Relaxed structures: LiGe2N3

Films of LiGe2N3 with (110) faces were cut to different thicknesses. Each has the bulk's composition, and bare surfaces. Indices refer to the conventional cell of the ordered crystal (Cmc21). The in-plane lattice was held at the bulk's, and all atoms relaxed.

The (110) surface of LiGe2N3 (Cmc21), 4.8 Å film, relaxed in r2SCAN:
12
Lattice="5.0457 0 0 0 5.5109 0 0 0 16.2628" pbc="T T F"
Li 0.063 1.954 6.336
N 2.005 1.896 6.647
N 4.402 3.832 6.581
Ge 2.702 3.501 6.877
N 1.84 4.712 7.947
Ge 2.505 0.935 8.135
Ge 5.028 4.584 8.128
N 4.363 0.807 8.315
Ge 0.179 2.018 9.386
N 4.528 3.623 9.616
N 1.879 1.687 9.681
Li 2.586 3.565 9.927

The (110) surface of LiGe2N3 (Cmc21), 4.8 Å film, relaxed in PBEsol:
12
Lattice="5.0491 0 0 0 5.5132 0 0 0 16.2628" pbc="T T F"
Li 0.056 1.938 6.363
N 1.999 1.885 6.632
N 4.413 3.82 6.578
Ge 2.706 3.491 6.884
N 1.847 4.706 7.965
Ge 2.506 0.937 8.133
Ge 5.03 4.585 8.13
N 4.372 0.815 8.297
Ge 0.182 2.031 9.379
N 4.523 3.636 9.631
N 1.888 1.701 9.685
Li 2.58 3.583 9.9

The (110) surface of LiGe2N3 (Cmc21), 9.6 Å film, relaxed in r2SCAN:
24
Lattice="5.0457 0 0 0 5.5109 0 0 0 21.0397" pbc="T T F"
Li 0.051 1.913 6.493
N 4.421 3.825 6.535
N 1.983 1.924 6.717
Ge 2.729 3.512 6.86
N 1.862 4.719 7.923
Ge 2.55 0.922 8.11
Ge 0.004 4.555 8.089
N 4.406 0.805 8.299
N 4.578 3.596 9.562
N 1.886 1.605 9.731
Ge 0.025 1.875 9.7
Li 2.539 3.682 9.83
Li 0.016 4.597 11.21
Ge 2.548 0.892 11.34
N 4.409 1.162 11.308
N 2.055 4.682 11.478
N 1.883 1.963 12.74
Ge 0.028 1.845 12.93
Ge 2.526 3.723 12.95
N 4.385 3.56 13.116
Ge 0.206 4.767 14.179
N 4.506 0.844 14.323
Li 2.574 0.855 14.547
N 1.898 4.453 14.505

The (110) surface of LiGe2N3 (Cmc21), 9.6 Å film, relaxed in PBEsol:
24
Lattice="5.0491 0 0 0 5.5132 0 0 0 21.0397" pbc="T T F"
Li 0.049 1.906 6.507
N 4.432 3.816 6.527
N 1.979 1.912 6.702
Ge 2.735 3.502 6.866
N 1.867 4.712 7.935
Ge 2.552 0.921 8.108
Ge 0.002 4.553 8.09
N 4.416 0.81 8.286
N 4.568 3.602 9.571
N 1.892 1.619 9.731
Ge 0.023 1.878 9.699
Li 2.536 3.683 9.823
Li 0.012 4.599 11.217
Ge 2.548 0.891 11.341
N 4.417 1.15 11.309
N 2.043 4.68 11.469
N 1.891 1.958 12.754
Ge 0.028 1.848 12.931
Ge 2.527 3.729 12.95
N 4.392 3.57 13.104
Ge 0.21 4.78 14.174
N 4.504 0.856 14.338
Li 2.574 0.862 14.532
N 1.908 4.466 14.512

The (110) surface of LiGe2N3 (Cmc21), 14.3 Å film, relaxed in r2SCAN:
36
Lattice="5.0457 0 0 0 5.5109 0 0 0 25.8166" pbc="T T F"
Li 0.054 1.911 6.49
N 4.425 3.821 6.545
N 1.987 1.922 6.708
Ge 2.731 3.51 6.861
N 1.866 4.716 7.927
Ge 2.555 0.921 8.101
Ge 0.005 4.556 8.1
N 4.41 0.808 8.292
N 4.585 3.601 9.578
N 1.891 1.604 9.721
Ge 0.028 1.876 9.694
Li 2.535 3.691 9.834
Ge 2.558 0.899 11.327
N 4.415 1.148 11.293
Li 0.016 4.582 11.278
N 2.043 4.7 11.501
N 1.892 1.969 12.712
Ge 0.035 1.818 12.91
Ge 2.558 3.709 12.907
N 4.415 3.558 13.104
N 4.566 0.827 14.315
Li 2.539 0.945 14.538
N 1.892 4.379 14.524
Ge 0.035 4.628 14.49
Li 0.012 1.836 15.983
Ge 2.551 3.651 16.122
N 4.413 3.923 16.096
N 2.062 1.926 16.239
N 1.887 4.719 17.525
Ge 2.528 0.971 17.717
Ge 0.032 4.606 17.716
N 4.388 0.811 17.89
Ge 0.208 2.017 18.956
N 4.51 3.605 19.109
N 1.902 1.705 19.271
Li 2.577 3.616 19.326

The (110) surface of LiGe2N3 (Cmc21), 14.3 Å film, relaxed in PBEsol:
36
Lattice="5.0491 0 0 0 5.5132 0 0 0 25.8166" pbc="T T F"
Li 0.053 1.905 6.503
N 4.436 3.812 6.537
N 1.984 1.909 6.689
Ge 2.736 3.5 6.864
N 1.871 4.709 7.937
Ge 2.557 0.919 8.097
Ge 0.004 4.553 8.1
N 4.42 0.813 8.278
N 4.576 3.607 9.586
N 1.897 1.617 9.719
Ge 0.027 1.878 9.693
Li 2.534 3.69 9.827
Ge 2.558 0.897 11.326
N 4.423 1.135 11.292
Li 0.013 4.584 11.281
N 2.033 4.696 11.491
N 1.898 1.964 12.723
Ge 0.034 1.817 12.912
Ge 2.559 3.712 12.905
N 4.423 3.566 13.093
N 4.558 0.833 14.326
Li 2.537 0.945 14.535
N 1.898 4.395 14.524
Ge 0.034 4.632 14.491
Li 0.01 1.839 15.989
Ge 2.552 3.651 16.124
N 4.422 3.912 16.098
N 2.051 1.923 16.23
N 1.896 4.717 17.538
Ge 2.528 0.976 17.717
Ge 0.032 4.61 17.72
N 4.395 0.82 17.879
Ge 0.212 2.029 18.952
N 4.509 3.62 19.127
N 1.912 1.717 19.279
Li 2.577 3.624 19.313
